Relaxed structures: In2Cu3SnSb3

A uniaxial stress strained In2Cu3SnSb3 along [010]. Positive strain is tensile. Indices refer to the conventional cell of the ordered crystal (Cm). The atoms and the rest of the lattice relaxed, so that the only stress is the imposed one.

In2Cu3SnSb3 (Cm), relaxed in r2SCAN (VASP) (doubtful: the reference from which the result counts may be unsound):
{"group": "Cm", "cell": {"a": 14.97, "b": 4.472, "c": 6.488, "beta": 111.97}, "sites": [["Cu", "2a", 0.1628, 0.5, 0.6753], ["Cu", "2a", 0.3384, 0, 0.3196], ["Cu", "2a", 0.4996, 0.5, 0.008], ["In", "2a", 0.1722, 0, 0.4223], ["In", "2a", 0.33, 0.5, 0.5745], ["Sb", "2a", 0.0137, 0.5, 0.2711], ["Sb", "2a", 0.3267, 0.5, 0.0628], ["Sb", "2a", 0.489, 0, 0.7372], ["Sn", "2a", 0.1676, 0, 0.9292]]}

In2Cu3SnSb3 (Cm), relaxed in PBEsol (GPAW):
{"group": "Cm", "cell": {"a": 14.719, "b": 4.471, "c": 6.434, "beta": 112.19}, "sites": [["Cu", "2a", 0.1632, 0.5, 0.6753], ["Cu", "2a", 0.3381, 0, 0.3215], ["Cu", "2a", 0.499, 0.5, 0.0041], ["In", "2a", 0.1721, 0, 0.4247], ["In", "2a", 0.3295, 0.5, 0.573], ["Sb", "2a", 0.0124, 0.5, 0.2657], ["Sb", "2a", 0.3283, 0.5, 0.0687], ["Sb", "2a", 0.4898, 0, 0.7407], ["Sn", "2a", 0.1675, 0, 0.9264]]}

In2Cu3SnSb3 (Cm), -3% uniaxial strain along [010], relaxed in r2SCAN (VASP) (doubtful: the reference from which the result counts may be unsound):
{"group": "Cm", "cell": {"a": 15.639, "b": 4.344, "c": 6.437, "beta": 112.84}, "sites": [["Cu", "2a", 0.1628, 0.5, 0.6755], ["Cu", "2a", 0.3393, 0, 0.3209], ["Cu", "2a", 0.498, 0.5, 0.005], ["In", "2a", 0.1731, 0, 0.4179], ["In", "2a", 0.3295, 0.5, 0.5803], ["Sb", "2a", 0.0147, 0.5, 0.2745], ["Sb", "2a", 0.3259, 0.5, 0.0578], ["Sb", "2a", 0.4893, 0, 0.733], ["Sn", "2a", 0.1674, 0, 0.9353]]}

In2Cu3SnSb3 (Cm), -3% uniaxial strain along [010], relaxed in PBEsol (GPAW):
{"group": "Cm", "cell": {"a": 15.3, "b": 4.336, "c": 6.402, "beta": 112.73}, "sites": [["Cu", "2a", 0.1631, 0.5, 0.6751], ["Cu", "2a", 0.339, 0, 0.3225], ["Cu", "2a", 0.4983, 0.5, 0.0034], ["In", "2a", 0.1731, 0, 0.4203], ["In", "2a", 0.3287, 0.5, 0.5775], ["Sb", "2a", 0.0125, 0.5, 0.27], ["Sb", "2a", 0.3281, 0.5, 0.0617], ["Sb", "2a", 0.4903, 0, 0.7356], ["Sn", "2a", 0.1668, 0, 0.9339]]}

In2Cu3SnSb3 (Cm), -1.5% uniaxial strain along [010], relaxed in r2SCAN (VASP) (doubtful: the reference from which the result counts may be unsound):
{"group": "Cm", "cell": {"a": 15.384, "b": 4.411, "c": 6.429, "beta": 112.4}, "sites": [["Cu", "2a", 0.1631, 0.5, 0.6759], ["Cu", "2a", 0.3386, 0, 0.3203], ["Cu", "2a", 0.4984, 0.5, 0.0057], ["In", "2a", 0.1728, 0, 0.42], ["In", "2a", 0.3297, 0.5, 0.578], ["Sb", "2a", 0.0146, 0.5, 0.2738], ["Sb", "2a", 0.3262, 0.5, 0.0597], ["Sb", "2a", 0.4891, 0, 0.7337], ["Sn", "2a", 0.1673, 0, 0.9331]]}

In2Cu3SnSb3 (Cm), -1.5% uniaxial strain along [010], relaxed in PBEsol (GPAW):
{"group": "Cm", "cell": {"a": 14.966, "b": 4.403, "c": 6.426, "beta": 112.44}, "sites": [["Cu", "2a", 0.1632, 0.5, 0.6752], ["Cu", "2a", 0.3383, 0, 0.3218], ["Cu", "2a", 0.4988, 0.5, 0.004], ["In", "2a", 0.1727, 0, 0.423], ["In", "2a", 0.329, 0.5, 0.5747], ["Sb", "2a", 0.0123, 0.5, 0.2679], ["Sb", "2a", 0.3284, 0.5, 0.0653], ["Sb", "2a", 0.4901, 0, 0.7382], ["Sn", "2a", 0.167, 0, 0.9299]]}

In2Cu3SnSb3 (Cm), +1.5% uniaxial strain along [010], relaxed in r2SCAN (VASP):
{"group": "Cm", "cell": {"a": 14.679, "b": 4.545, "c": 6.495, "beta": 111.48}, "sites": [["Cu", "2a", 0.1628, 0.5, 0.6757], ["Cu", "2a", 0.3379, 0, 0.319], ["Cu", "2a", 0.4998, 0.5, 0.0075], ["In", "2a", 0.1712, 0, 0.4239], ["In", "2a", 0.3309, 0.5, 0.573], ["Sb", "2a", 0.0142, 0.5, 0.2694], ["Sb", "2a", 0.3265, 0.5, 0.0662], ["Sb", "2a", 0.4884, 0, 0.7394], ["Sn", "2a", 0.1683, 0, 0.9258]]}

In2Cu3SnSb3 (Cm), +1.5% uniaxial strain along [010], relaxed in PBEsol (GPAW):
{"group": "Cm", "cell": {"a": 14.541, "b": 4.537, "c": 6.424, "beta": 112.08}, "sites": [["Cu", "2a", 0.1634, 0.5, 0.676], ["Cu", "2a", 0.3379, 0, 0.3209], ["Cu", "2a", 0.499, 0.5, 0.0039], ["In", "2a", 0.1715, 0, 0.4258], ["In", "2a", 0.33, 0.5, 0.5718], ["Sb", "2a", 0.0128, 0.5, 0.264], ["Sb", "2a", 0.3281, 0.5, 0.0718], ["Sb", "2a", 0.4894, 0, 0.7424], ["Sn", "2a", 0.1679, 0, 0.9233]]}

In2Cu3SnSb3 (Cm), +3% uniaxial strain along [010], relaxed in r2SCAN (VASP) (doubtful):
{"group": "Cm", "cell": {"a": 14.506, "b": 4.612, "c": 6.479, "beta": 111.34}, "sites": [["Cu", "2a", 0.1631, 0.5, 0.6767], ["Cu", "2a", 0.3377, 0, 0.3184], ["Cu", "2a", 0.4997, 0.5, 0.007], ["In", "2a", 0.1704, 0, 0.4248], ["In", "2a", 0.3315, 0.5, 0.5723], ["Sb", "2a", 0.0149, 0.5, 0.2683], ["Sb", "2a", 0.3262, 0.5, 0.0689], ["Sb", "2a", 0.4878, 0, 0.7403], ["Sn", "2a", 0.1688, 0, 0.9233]]}

In2Cu3SnSb3 (Cm), +3% uniaxial strain along [010], relaxed in PBEsol (GPAW):
{"group": "Cm", "cell": {"a": 14.361, "b": 4.604, "c": 6.418, "beta": 112.17}, "sites": [["Cu", "2a", 0.1638, 0.5, 0.677], ["Cu", "2a", 0.3375, 0, 0.32], ["Cu", "2a", 0.4989, 0.5, 0.0037], ["In", "2a", 0.1708, 0, 0.4267], ["In", "2a", 0.3307, 0.5, 0.5713], ["Sb", "2a", 0.0134, 0.5, 0.2622], ["Sb", "2a", 0.328, 0.5, 0.0758], ["Sb", "2a", 0.489, 0, 0.744], ["Sn", "2a", 0.168, 0, 0.9193]]}

In2Cu3SnSb3 (Cm), +3% uniaxial strain along [010], other dimensions held, relaxed in r2SCAN (VASP):
{"group": "Cm", "cell": {"a": 14.933, "b": 4.612, "c": 6.491, "beta": 111.88}, "sites": [["Cu", "2a", 0.1629, 0.5, 0.6763], ["Cu", "2a", 0.3385, 0, 0.3189], ["Cu", "2a", 0.499, 0.5, 0.0068], ["In", "2a", 0.1715, 0, 0.4235], ["In", "2a", 0.3305, 0.5, 0.5735], ["Sb", "2a", 0.0143, 0.5, 0.2701], ["Sb", "2a", 0.3263, 0.5, 0.066], ["Sb", "2a", 0.4888, 0, 0.7384], ["Sn", "2a", 0.1682, 0, 0.9266]]}

In2Cu3SnSb3 (Cm), +3% uniaxial strain along [010], other dimensions held, relaxed in PBEsol (GPAW):
{"group": "Cm", "cell": {"a": 14.726, "b": 4.604, "c": 6.433, "beta": 112.22}, "sites": [["Cu", "2a", 0.1634, 0.5, 0.6763], ["Cu", "2a", 0.3382, 0, 0.3206], ["Cu", "2a", 0.4987, 0.5, 0.0038], ["In", "2a", 0.1717, 0, 0.4254], ["In", "2a", 0.3298, 0.5, 0.5722], ["Sb", "2a", 0.0127, 0.5, 0.2639], ["Sb", "2a", 0.3281, 0.5, 0.0723], ["Sb", "2a", 0.4898, 0, 0.7423], ["Sn", "2a", 0.1677, 0, 0.9231]]}
